Relaxed structures: TiSe2

In TiSe2, one Ti atom in 9 was replaced by Al, In or Bi. All runs used one cell of 27 atoms, in which the atoms and the lattice relaxed.

Al substituting for Ti in TiSe2 (P-3m1), 1 in 9, relaxed in PBE+D3(BJ) (GPAW):
{"group": "R-3m", "cell": {"a": 10.506, "c": 17.495}, "sites": [["Al", "3a", 0, 0, 0], ["Se", "18h", 0.1102, 0.5551, 0.5797], ["Se", "18h", 0.1109, 0.2218, 0.2449], ["Se", "18h", 0.111, 0.222, 0.5781], ["Ti", "6c", 0, 0, 0.3333], ["Ti", "18f", 0, 0.3339, 0]]}

In substituting for Ti in TiSe2 (P-3m1), 1 in 9, relaxed in PBE+D3(BJ) (GPAW):
{"group": "R-3m", "cell": {"a": 10.612, "c": 17.516}, "sites": [["In", "3a", 0, 0, 0], ["Se", "18h", 0.0948, 0.5474, 0.5765], ["Se", "18h", 0.1101, 0.2202, 0.2458], ["Se", "18h", 0.1107, 0.5553, 0.2452], ["Ti", "6c", 0, 0, 0.3349], ["Ti", "18f", 0, 0.3361, 0]]}

Bi substituting for Ti in TiSe2 (P-3m1), 1 in 9, relaxed in PBE+D3(BJ) (GPAW):
{"group": "R-3m", "cell": {"a": 10.741, "c": 17.414}, "sites": [["Bi", "3a", 0, 0, 0], ["Se", "18h", 0.0855, 0.5427, 0.5761], ["Se", "18h", 0.1092, 0.2183, 0.246], ["Se", "18h", 0.1108, 0.5554, 0.2453], ["Ti", "6c", 0, 0, 0.3353], ["Ti", "18f", 0, 0.3389, 0]]}
